Relaxed structures: MgGeSn2N4

Shear strain was applied to MgGeSn2N4 between [001] and [010]. The strain is the decrease of the right angle between them, in hundredths of a radian. Indices refer to the conventional cell of the ordered crystal (C2). Only the atoms relaxed in the strained cells.

MgGeSn2N4 (C2), relaxed in PBE (VASP):
{"group": "C2", "cell": {"a": 9.403, "b": 5.473, "c": 10.22, "beta": 112.77}, "sites": [["Ge", "4c", 0.1449, 0.5725, 0.6211], ["Mg", "4c", 0.2076, 0.0808, 0.0474], ["N", "2a", 0, 0.8717, 0], ["N", "2b", 0, 0.2791, 0.5], ["N", "4c", 0.0888, 0.4413, 0.7862], ["N", "4c", 0.1602, 0.9128, 0.3236], ["N", "4c", 0.2431, 0.9462, 0.8606], ["Sn", "4c", 0.0385, 0.0858, 0.6906], ["Sn", "4c", 0.0834, 0.6352, 0.175]]}

MgGeSn2N4 (C2), relaxed in r2SCAN+rVV10 (VASP):
{"group": "C2", "cell": {"a": 9.273, "b": 5.334, "c": 10.155, "beta": 112.74}, "sites": [["Ge", "4c", 0.1444, 0.575, 0.6227], ["Mg", "4c", 0.2068, 0.0812, 0.0464], ["N", "2a", 0, 0.873, 0], ["N", "2b", 0, 0.2892, 0.5], ["N", "4c", 0.0896, 0.4409, 0.7843], ["N", "4c", 0.161, 0.914, 0.3242], ["N", "4c", 0.2448, 0.9456, 0.8632], ["Sn", "4c", 0.0413, 0.0787, 0.6874], ["Sn", "4c", 0.0822, 0.6335, 0.1744]]}

MgGeSn2N4 (C2), relaxed in PBE+D3 (CP2K):
{"group": "C2", "cell": {"a": 9.432, "b": 5.503, "c": 10.196, "beta": 112.76}, "sites": [["Ge", "4c", 0.1464, 0.5734, 0.6185], ["Mg", "4c", 0.2053, 0.0832, 0.0453], ["N", "2a", 0, 0.8713, 0], ["N", "2b", 0, 0.2802, 0.5], ["N", "4c", 0.0905, 0.4415, 0.7879], ["N", "4c", 0.1601, 0.9071, 0.3287], ["N", "4c", 0.2436, 0.9459, 0.8589], ["Sn", "4c", 0.037, 0.0883, 0.6905], ["Sn", "4c", 0.083, 0.6348, 0.1764]]}

MgGeSn2N4 (C2), +1.5% shear strain between [001] and [010], relaxed in PBE (VASP):
16
Lattice="1.8404 2.7502 4.3348 1.7993 -2.7229 4.3348 6.5804 0.0493 -8.6705" pbc="T T T"
Mg 6.856 0.493 -6.868
N 5.895 -0.269 -5.102
N 8.411 2.097 -4.328
Sn 6.925 0.796 -3.616
N 7.91 -0.234 -2.103
N 2.711 -0.463 -1.388
Ge 5.794 -2.273 -1.267
Sn 6.936 0.545 -0.333
N 5.113 1.565 -0.008
Sn 3.32 0.471 0.335
Ge 4.372 -2.33 1.246
N 7.484 -0.414 1.39
N 2.308 -0.279 2.113
Sn 3.315 0.76 3.609
N 4.331 -0.297 5.107
Mg 3.372 0.467 6.872

MgGeSn2N4 (C2), +1.5% shear strain between [001] and [010], relaxed in r2SCAN+rVV10 (VASP):
16
Lattice="1.8214 2.6803 4.2728 1.7805 -2.6537 4.2729 6.5532 0.048 -8.5637" pbc="T T T"
Mg 6.831 0.482 -6.794
N 5.845 -0.266 -5.052
N 8.363 2.051 -4.284
Sn 6.888 0.765 -3.589
N 7.883 -0.232 -2.103
N 2.7 -0.443 -1.379
Ge 5.779 -2.203 -1.253
Sn 6.85 0.491 -0.364
N 5.083 1.582 -0.019
Sn 3.342 0.422 0.347
Ge 4.324 -2.253 1.222
N 7.429 -0.4 1.366
N 2.271 -0.275 2.094
Sn 3.285 0.733 3.564
N 4.316 -0.291 5.038
Mg 3.329 0.459 6.779

MgGeSn2N4 (C2), +3% shear strain between [001] and [010], relaxed in PBE (VASP):
16
Lattice="1.8609 2.7638 4.3348 1.7787 -2.7093 4.3348 6.5804 0.0985 -8.6705" pbc="T T T"
Mg 6.86 0.546 -6.867
N 5.898 -0.215 -5.1
N 8.422 2.161 -4.32
Sn 6.935 0.854 -3.619
N 7.908 -0.172 -2.098
N 2.7 -0.452 -1.386
Ge 5.768 -2.204 -1.277
Sn 6.953 0.621 -0.333
N 5.115 1.601 -0.017
Sn 3.337 0.47 0.336
Ge 4.343 -2.322 1.237
N 7.474 -0.348 1.391
N 2.307 -0.264 2.119
Sn 3.325 0.779 3.606
N 4.331 -0.275 5.111
Mg 3.375 0.493 6.875

MgGeSn2N4 (C2), +3% shear strain between [001] and [010], relaxed in r2SCAN+rVV10 (VASP):
16
Lattice="1.8418 2.6936 4.2728 1.7601 -2.6405 4.2729 6.5532 0.096 -8.5637" pbc="T T T"
Mg 6.837 0.532 -6.793
N 5.848 -0.212 -5.049
N 8.374 2.112 -4.276
Sn 6.898 0.822 -3.592
N 7.88 -0.171 -2.096
N 2.688 -0.432 -1.378
Ge 5.755 -2.133 -1.263
Sn 6.869 0.569 -0.362
N 5.086 1.618 -0.03
Sn 3.361 0.42 0.348
Ge 4.292 -2.247 1.213
N 7.42 -0.335 1.368
N 2.27 -0.263 2.1
Sn 3.294 0.75 3.559
N 4.313 -0.272 5.042
Mg 3.332 0.483 6.783

MgGeSn2N4 (C2), +3% shear strain between [001] and [010], relaxed in PBE+D3 (CP2K):
16
Lattice="1.8615 2.7789 4.3506 1.7795 -2.7241 4.3506 6.555 0.0991 -8.6903" pbc="T T T"
Mg 6.849 0.565 -6.9
N 5.895 -0.223 -5.124
N 8.393 2.171 -4.323
Sn 6.897 0.852 -3.623
N 7.871 -0.177 -2.101
N 2.74 -0.481 -1.386
Ge 5.718 -2.223 -1.285
Sn 6.942 0.631 -0.313
N 5.107 1.617 -0.015
Sn 3.328 0.492 0.328
Ge 4.365 -2.321 1.261
N 7.399 -0.388 1.403
N 2.325 -0.264 2.13
Sn 3.333 0.785 3.627
N 4.321 -0.269 5.146
Mg 3.362 0.512 6.918

MgGeSn2N4 (C2), +4.5% shear strain between [001] and [010], relaxed in PBE (VASP) (doubtful):
16
Lattice="1.8815 2.7774 4.3348 1.7581 -2.6957 4.3348 6.5804 0.1478 -8.6705" pbc="T T T"
Mg 6.864 0.598 -6.865
N 5.902 -0.161 -5.097
N 8.434 2.224 -4.313
Sn 6.945 0.911 -3.622
N 7.906 -0.111 -2.093
N 2.688 -0.44 -1.385
Ge 5.745 -2.133 -1.288
Sn 6.969 0.697 -0.332
N 5.115 1.635 -0.025
Sn 3.353 0.468 0.338
Ge 4.314 -2.316 1.227
N 7.467 -0.279 1.392
N 2.305 -0.249 2.125
Sn 3.334 0.798 3.602
N 4.331 -0.253 5.115
Mg 3.378 0.519 6.879

MgGeSn2N4 (C2), +4.5% shear strain between [001] and [010], relaxed in r2SCAN+rVV10 (VASP):
16
Lattice="1.8622 2.7069 4.2727 1.7397 -2.6272 4.273 6.5532 0.144 -8.5637" pbc="T T T"
Mg 6.842 0.584 -6.791
N 5.853 -0.162 -5.047
N 8.385 2.175 -4.268
Sn 6.909 0.876 -3.596
N 7.88 -0.111 -2.091
N 2.677 -0.418 -1.376
Ge 5.729 -2.072 -1.272
Sn 6.888 0.641 -0.361
N 5.09 1.652 -0.04
Sn 3.377 0.422 0.348
Ge 4.263 -2.237 1.206
N 7.407 -0.276 1.369
N 2.271 -0.248 2.106
Sn 3.303 0.772 3.556
N 4.312 -0.248 5.046
Mg 3.334 0.511 6.786
